HfNbN2 (Pbcm)

The starting structure is a calculated one from the Alexandria database (agm003633961).

Our DFT code relaxed the cell in r2SCAN, with our DFT code's soft PAW datasets, plane waves to 500 eV, Gaussian smearing of 0.1 eV. That geometry also served for the hybrid HSE06 (our DFT code) and the hybrid HISS+SOC (our DFT code). A copy was also relaxed with PBEsol (our DFT code).

Computing times, on virtual CPUs of a shared AMD EPYC server
Method | k-points | One run
r2SCAN (our DFT code) | 5×6×6 | 82 s on 1 CPU
r2SCAN (VASP) | 5×6×6 | not given
PBEsol (our DFT code) | 5×6×6 | 65 s on 1 CPU
r2SCAN+SOC (our DFT code) | 5×6×6 | 1.7 min on 2 CPUs
HSE06 (our DFT code) | 5×6×6 | 69 s on 8 CPUs
HISS+SOC (our DFT code) | 5×6×6 | 4.8 min on 16 CPUs
One run is the wall time to compute the 16-atom cell from scratch, at fixed geometry with those k-points, plus any analysis of its bands, orbitals and charges, which differs between methods.

HSE06 tends to make a metal's bands too wide and its moments too large, so a GGA is often nearer to measurement. HISS+SOC tends to make a metal's bands too wide and its moments too large, so a GGA is often nearer to measurement. HISS is a doubly range-separated hybrid on PBE, with exact exchange only at middle range. The density of states is a broadened average over interpolated bands, and can be 20% or more from the value at the Fermi level itself.

The crystal is orthorhombic, Pbcm (No. 57), with a = 6.113 Å, b = 5.288 Å, c = 5.509 Å. Its sites are N 4c (0.377, 1/4, 0), 4c (0.128, 3/4, 0); Nb 4d (0.620, 0.086, 1/4); Hf 4d (0.128, 0.081, 1/4).

Formation energy (eV/atom): r2SCAN gives −1.572, PBEsol gives −1.570
Volume per atom (Å³): r2SCAN gives 11.13, PBEsol gives 10.91
Bulk modulus (GPa): PBEsol gives 305
Density of states within 0.4 eV of E_F (states/eV per atom): r2SCAN gives 0.29, HSE06 gives 0.23, PBEsol gives 0.31, HISS+SOC gives 0.22
Shear modulus (GPa): PBEsol gives 178
Debye temperature from elasticity (K): PBEsol gives 589
Highest phonon at Γ (cm⁻¹): PBEsol gives 661

It has no band gap in r2SCAN, and the states at the Fermi level are mainly Nb d and Hf d. It has none in HSE06 or HISS+SOC either.

At 0 K, PBEsol finds no imaginary vibration at the zone centre.